BaMnGe2 (I4/mmm)

This crystal was built from BaMnSb2 (I4/mmm) by replacing Sb by Ge.

Method
VASP relaxed the cell in PBEsol, with PBE PAW potentials (Mn_pv, Ge_d, Ba_sv_GW), a 520 eV cutoff, Gaussian smearing of 0.02 eV. A copy was also relaxed with the machine-learned potential PET-OMat-S.

Computing times, on virtual CPUs of a shared Intel Xeon (Granite Rapids) server
Method | k-points | One run
PBEsol (VASP) | 9×9×9 | 3.8 min on 8 CPUs
PET-OMat-S | n/a | under 1 s on 1 CPU
One run is the wall time to compute the 8-atom cell from scratch, at fixed geometry with those k-points, plus any analysis of its bands, orbitals and charges, which differs between methods.

A machine-learned potential finds that this structure, once disturbed, distorts and gains at least 86 meV per atom. The density of states is a broadened average over interpolated bands, and can be 20% or more from the value at the Fermi level itself. The formation energy's elemental references include antiferromagnetic fcc Mn. Bulk BaMnGe2 was computed with one antiparallel order, which can lower its symmetry. At its relaxed geometry under PBEsol, the parallel order ends within 15 meV per magnetic atom, so the true order is left open.

Structure
The crystal is tetragonal, I4/mmm (No. 139), with a = 3.830 Å, c = 25.129 Å. Its sites are Mn 4d (0, 1/2, 1/4); Ge 4e (0, 0, 0.3104), 4c (0, 1/2, 0); Ba 4e (0, 0, 0.1173).

Stability
At 0 K, PET-OMat-S finds it unstable, with imaginary vibration in a supercell of 32 atoms (down to 31i cm⁻¹).

Properties
Property | Method and value
Formation energy (eV/atom) | PBEsol gives −0.231, PET-OMat-S gives −0.231
Volume per atom (Å³) | PBEsol gives 23.03, PET-OMat-S gives 24.61
Bulk modulus (GPa) | PET-OMat-S gives 40
Density of states at E_F (states/eV per atom) | PBEsol gives 0.72

It has no band gap in PBEsol, and the states at the Fermi level are mainly Mn d and Ge p.